TaPtGa (P63/mmc)

This crystal was derived from TiPtGa (P63/mmc) by replacing Ti by Zr, then replacing Zr by Ta.

Method
Structure relaxed by r2SCAN in our DFT code. Relaxed separately: the hybrid HSE06 (our DFT code), PBEsol (our DFT code) and the machine-learned potential PET-OMat-S.

Computing times, on virtual CPUs of a shared AMD EPYC server
Method | k-points | One run
r2SCAN (our DFT code) | 10×10×6 | 40 s on 1 CPU
r2SCAN (VASP) | 10×10×6 | not given
PBEsol (our DFT code) | 10×10×6 | 23 s on 1 CPU
r2SCAN+SOC (VASP) | 10×10×6 | not given
r2SCAN+rVV10 (our DFT code) | 10×10×6 | 31 s on 1 CPU
MS0 (VASP) | 10×10×6 | not given
HSE06 (our DFT code) | 8×8×5 | 46 s on 4 CPUs
PET-OMat-S | n/a | under 1 s on 1 CPU
One run is the wall time to compute the 6-atom cell from scratch, at fixed geometry with those k-points, plus any analysis of its bands, orbitals and charges, which differs between methods.

HSE06 tends to make a metal's bands too wide and its moments too large, so a GGA is often nearer to measurement. The density of states is a broadened average over interpolated bands, and can be 20% or more from the value at the Fermi level itself.

Structure
The crystal is hexagonal (P63/mmc). Its primitive cell in extended XYZ format, in Å:
6
Lattice="2.2001 3.8107 0 2.2001 -3.8107 0 0 0 -5.6238" pbc="T T T"
Ta 0 0 0
Ta 0 0 -2.812
Ga 2.2 -1.27 -4.218
Ga 2.2 1.27 -1.406
Pt 2.2 -1.27 -1.406
Pt 2.2 1.27 -4.218

Stability
At 0 K, r2SCAN finds a vibration that is very soft or unstable, though PBEsol finds no imaginary vibration at the zone centre.

Properties
Property | Method and value
Formation energy (eV/atom) | r2SCAN gives −0.559, HSE06 gives −0.651, PBEsol gives −0.539, PET-OMat-S gives −0.503
Volume per atom (Å³) | r2SCAN gives 15.72, HSE06 gives 15.72, PBEsol gives 15.50, PET-OMat-S gives 16.01
Bulk modulus (GPa) | HSE06 gives 217, PBEsol gives 220, PET-OMat-S gives 193
Density of states at E_F (states/eV per atom) | r2SCAN gives 0.64, HSE06 gives 0.46, PBEsol gives 0.63
Highest phonon at Γ (cm⁻¹) | r2SCAN gives 236, HSE06 gives 238, PBEsol gives 237, PET-OMat-S gives 221

It has no band gap in r2SCAN. It has none in HSE06 either.